Tetragonal Sn2HgS3 from first principles

The starting structure is a calculated one from the Alexandria database (agm003424501).

Our DFT code relaxed the cell in r2SCAN, with our DFT code's soft PAW datasets, plane waves to 500 eV, Gaussian smearing of 0.1 eV. A copy was also relaxed with PBEsol (our DFT code) and the machine-learned potential SevenNet-l3i5.

Computing times, on virtual CPUs of a shared AMD EPYC server
Method | k-points | One run
r2SCAN (our DFT code) | 10×10×10 | 70 s on 1 CPU
r2SCAN (VASP) | 10×10×10 | not given
PBEsol (our DFT code) | 10×10×10 | 45 s on 1 CPU
r2SCAN+SOC (our DFT code) | 10×10×10 | 2.1 min on 2 CPUs
r2SCAN-L (VASP) | 10×10×10 | not given
HSE06 (our DFT code) | 10×10×10 | 48 s on 16 CPUs
SevenNet-l3i5 | n/a | under 1 s on 1 CPU
One run is the wall time to compute the 6-atom cell from scratch, at fixed geometry with those k-points, plus any analysis of its bands, orbitals and charges, which differs between methods.

The formation energy's elemental references include the S8 molecule. The density of states is a broadened average over interpolated bands, and can be 20% or more from the value at the Fermi level itself.

data_Sn2HgS3
_symmetry_space_group_name_H-M 'I4/mmm'
_symmetry_Int_Tables_number 139
_cell_length_a 3.984
_cell_length_b 3.984
_cell_length_c 17.539
_cell_angle_alpha 90
_cell_angle_beta 90
_cell_angle_gamma 90
loop_
_atom_site_label
_atom_site_fract_x
_atom_site_fract_y
_atom_site_fract_z
S1 0 0 0.5
S2 0 0 0.174
Sn1 0 0 0.3359
Hg1 0 0 0

At 0 K, PBEsol finds no imaginary vibration at the zone centre, though SevenNet-l3i5 finds it unstable, with imaginary vibration at the zone centre (down to 83i cm⁻¹).

Property | Method and value
Formation energy (eV/atom) | r2SCAN gives −0.311, PBEsol gives −0.344, SevenNet-l3i5 gives −0.280
Volume per atom (Å³) | r2SCAN gives 23.20, PBEsol gives 22.40, SevenNet-l3i5 gives 23.96
Bulk modulus (GPa) | PBEsol gives 65
Density of states at E_F (states/eV per atom) | r2SCAN gives 0.27, PBEsol gives 0.29
Shear modulus (GPa) | PBEsol gives 20
Debye temperature from elasticity (K) | PBEsol gives 208
Highest phonon at Γ (cm⁻¹) | PBEsol gives 187, SevenNet-l3i5 gives 223

It has no band gap in r2SCAN, and the states at the Fermi level are mainly S p and Sn s. It has none in HSE06 either.